Relaxed structures: Zr3TiC2Sn2

One point defect at a time was put into Zr3TiC2Sn2: Sn-on-Ti antisite; Zr vacancy (site 2 of 3). The perfect cell has 32 atoms. Its lattice was held, and the atoms relaxed.

A neutral Sn-on-Ti antisite in Zr3TiC2Sn2 (P3m1), 32-atom cell, relaxed in r2SCAN (VASP):
{"group": "P3m1", "cell": {"a": 6.652, "c": 14.443}, "sites": [["C", "1c", "2/3", "1/3", 0.4233], ["C", "1c", "2/3", "1/3", 0.9117], ["C", "3d", 0.1669, 0.3338, 0.425], ["C", "3d", 0.1729, 0.3458, 0.9159], ["Sn", "1a", 0, 0, 0.1699], ["Sn", "1a", 0, 0, 0.8342], ["Sn", "1b", "1/3", "2/3", 0.6839], ["Sn", "3d", 0.3489, 0.1745, 0.6772], ["Sn", "3d", 0.5006, 0.0013, 0.1702], ["Ti", "3d", 0.5003, 0.0006, 0.8407], ["Zr", "1a", 0, 0, 0.5121], ["Zr", "1b", "1/3", "2/3", 0.0054], ["Zr", "1b", "1/3", "2/3", 0.3366], ["Zr", "3d", 0.0015, 0.5008, 0.5107], ["Zr", "3d", 0.3326, 0.1663, 0.3373], ["Zr", "3d", 0.335, 0.1675, 0.0027]]}

A neutral Sn-on-Ti antisite in Zr3TiC2Sn2 (P3m1), 32-atom cell, relaxed in PBEsol (Quantum ESPRESSO):
{"group": "P3m1", "cell": {"a": 6.566, "c": 14.399}, "sites": [["C", "1c", "2/3", "1/3", 0.4235], ["C", "1c", "2/3", "1/3", 0.9117], ["C", "3d", 0.1668, 0.3337, 0.4247], ["C", "3d", 0.1731, 0.3461, 0.9162], ["Sn", "1a", 0, 0, 0.1698], ["Sn", "1a", 0, 0, 0.8347], ["Sn", "1b", "1/3", "2/3", 0.6839], ["Sn", "3d", 0.3465, 0.1733, 0.677], ["Sn", "3d", 0.5005, 0.001, 0.1702], ["Ti", "3d", 0.5001, 0.0001, 0.8407], ["Zr", "1a", 0, 0, 0.5124], ["Zr", "1b", "1/3", "2/3", 0.0053], ["Zr", "1b", "1/3", "2/3", 0.3366], ["Zr", "3d", 0.0014, 0.5007, 0.511], ["Zr", "3d", 0.3328, 0.1664, 0.3371], ["Zr", "3d", 0.3352, 0.1676, 0.0026]]}

A neutral Zr vacancy (site 2 of 3) in Zr3TiC2Sn2 (P3m1), 32-atom cell, relaxed in r2SCAN (VASP):
{"group": "P3m1", "cell": {"a": 6.652, "c": 14.443}, "sites": [["C", "1b", "1/3", "2/3", 0.4221], ["C", "1b", "1/3", "2/3", 0.911], ["C", "3d", 0.3342, 0.1671, 0.9116], ["C", "3d", 0.3496, 0.1748, 0.4301], ["Sn", "1a", 0, 0, 0.6804], ["Sn", "1c", "2/3", "1/3", 0.1694], ["Sn", "3d", 0.0044, 0.5022, 0.6812], ["Sn", "3d", 0.1629, 0.3259, 0.1712], ["Ti", "1c", "2/3", "1/3", 0.8378], ["Ti", "3d", 0.1669, 0.3337, 0.8384], ["Zr", "1a", 0, 0, 0.9995], ["Zr", "1c", "2/3", "1/3", 0.5173], ["Zr", "3d", 0.0011, 0.5005, 0.9999], ["Zr", "3d", 0.163, 0.3261, 0.5081], ["Zr", "3d", 0.5024, 0.0049, 0.3399]]}

A neutral Zr vacancy (site 2 of 3) in Zr3TiC2Sn2 (P3m1), 32-atom cell, relaxed in PBEsol (Quantum ESPRESSO):
{"group": "P3m1", "cell": {"a": 6.566, "c": 14.399}, "sites": [["C", "1b", "1/3", "2/3", 0.4226], ["C", "1b", "1/3", "2/3", 0.911], ["C", "3d", 0.334, 0.167, 0.9115], ["C", "3d", 0.348, 0.174, 0.4296], ["Sn", "1a", 0, 0, 0.6803], ["Sn", "1c", "2/3", "1/3", 0.1694], ["Sn", "3d", 0.0036, 0.5018, 0.6811], ["Sn", "3d", 0.1633, 0.3265, 0.1715], ["Ti", "1c", "2/3", "1/3", 0.838], ["Ti", "3d", 0.1668, 0.3336, 0.8385], ["Zr", "1a", 0, 0, 0.9993], ["Zr", "1c", "2/3", "1/3", 0.5169], ["Zr", "3d", 0.0008, 0.5004, 0.9997], ["Zr", "3d", 0.1635, 0.3271, 0.5085], ["Zr", "3d", 0.5022, 0.0044, 0.3399]]}
